Relaxed structures: Y4Ga2N

The outermost plane of Y on both faces of a (001) film of Y4Ga2N was replaced by Sc, In or Dy. The film has 14 atoms in its cell. They relaxed, at the in-plane lattice that an earlier step gave it.

A (001) film of Y4Ga2N, about 15 Å thick (on the ordered crystal's own axes), relaxed in PBEsol:
14
Lattice="4.6128 0 0 0 4.6128 0 0 0 25.463" pbc="T T F"
Y 2.306 2.306 6.65
Ga 0 0 6.976
Y 2.306 0 9.014
Y 0 2.306 9.014
N 2.306 2.306 8.964
Ga 0 0 10.981
Y 2.306 2.306 11.543
Y 0 0 13.92
Ga 2.306 2.306 14.482
Y 2.306 0 16.449
Y 0 2.306 16.449
N 0 0 16.499
Ga 2.306 2.306 18.487
Y 0 0 18.813

A (001) film of Y4Ga2N, about 15 Å thick (on the ordered crystal's own axes), with Sc for the outermost Y, relaxed in PBEsol:
14
Lattice="4.6128 0 0 0 4.6128 0 0 0 25.1629" pbc="T T F"
Sc 2.306 2.306 6.718
Ga 0 0 6.897
N 2.306 2.306 8.814
Y 2.306 0 8.866
Y 0 2.306 8.866
Ga 0 0 10.827
Y 2.306 2.306 11.395
Y 0 0 13.768
Ga 2.306 2.306 14.336
N 0 0 16.349
Y 2.306 0 16.296
Y 0 2.306 16.296
Ga 2.306 2.306 18.266
Sc 0 0 18.445

A (001) film of Y4Ga2N, about 15 Å thick (on the ordered crystal's own axes), with In for the outermost Y, relaxed in PBEsol:
14
Lattice="4.6128 0 0 0 4.6128 0 0 0 25.1629" pbc="T T F"
In 2.306 2.306 6.535
Ga 0 0 6.923
Y 2.306 0 8.852
Y 0 2.306 8.852
N 2.306 2.306 9.15
Ga 0 0 10.805
Y 2.306 2.306 11.429
Y 0 0 13.734
Ga 2.306 2.306 14.358
N 0 0 16.013
Y 2.306 0 16.311
Y 0 2.306 16.311
Ga 2.306 2.306 18.24
In 0 0 18.628

A (001) film of Y4Ga2N, about 15 Å thick (on the ordered crystal's own axes), with Dy for the outermost Y, spin-polarized, relaxed in PBEsol:
14
Lattice="4.6128 0 0 0 4.6128 0 0 0 25.1629" pbc="T T F"
Dy 2.306 2.306 6.513
Ga 0 0 6.937
Y 2.306 0 8.897
Y 0 2.306 8.897
N 2.306 2.306 8.911
Ga 0 0 10.834
Y 2.306 2.306 11.402
Y 0 0 13.761
Ga 2.306 2.306 14.329
N 0 0 16.252
Y 2.306 0 16.266
Y 0 2.306 16.266
Ga 2.306 2.306 18.226
Dy 0 0 18.65
